Relaxed structures: TaNbC

The amount of V in TaNbC was varied, by putting it in place of one Nb atom in cells of 27, 18 and 12 atoms. In each cell the atoms and the lattice relaxed.

V substituting for Nb in TaNbC (P3m1), 11.1% V, relaxed in r2SCAN (VASP):
{"group": "R3m", "cell": {"a": 9.331, "c": 14.832}, "sites": [["C", "9b", 0.2185, 0.1093, 0.4436], ["C", "9b", 0.2219, 0.4438, 0.4447], ["C", "9b", 0.2221, 0.4441, 0.7783], ["Nb", "3a", 0, 0, 0.0266], ["Nb", "3a", 0, 0, 0.693], ["Nb", "18c", 0.0022, 0.3349, 0.0264], ["Ta", "9b", 0.1107, 0.2214, 0.1962], ["Ta", "9b", 0.1108, 0.2216, 0.528], ["Ta", "9b", 0.1111, 0.2221, 0.8613], ["V", "3a", 0, 0, 0.3656]]}

V substituting for Nb in TaNbC (P3m1), 16.7% V, relaxed in r2SCAN (VASP):
{"group": "P31m", "cell": {"a": 5.378, "c": 9.863}, "sites": [["C", "3c", 0, 0.6654, 0.9978], ["C", "3c", 0, 0.6723, 0.5032], ["Nb", "1a", 0, 0, 0.1274], ["Nb", "2b", "1/3", "2/3", 0.1259], ["Nb", "2b", "1/3", "2/3", 0.6284], ["Ta", "3c", 0, 0.3302, 0.8715], ["Ta", "3c", 0, 0.3341, 0.3761], ["V", "1a", 0, 0, 0.6182]]}

V substituting for Nb in TaNbC (P3m1), 25% V, relaxed in r2SCAN (VASP):
12
Lattice="-3.0969 -0.0048 -4.919 3.0969 -0.0048 -4.919 3.0969 -5.3599 -0.0052" pbc="T T T"
Nb 1.548 -4.474 -6.177
Nb -0.006 -1.79 -6.174
Nb 3.103 -1.79 -6.174
V 4.645 -4.465 -6.085
C 3.124 -5.347 -4.947
C 6.167 -5.347 -4.947
C 1.548 -2.687 -4.915
C 4.645 -2.717 -4.931
Ta 0.005 -3.587 -3.671
Ta 3.092 -3.587 -3.671
Ta -1.548 -0.891 -3.675
Ta 1.548 -0.895 -3.697
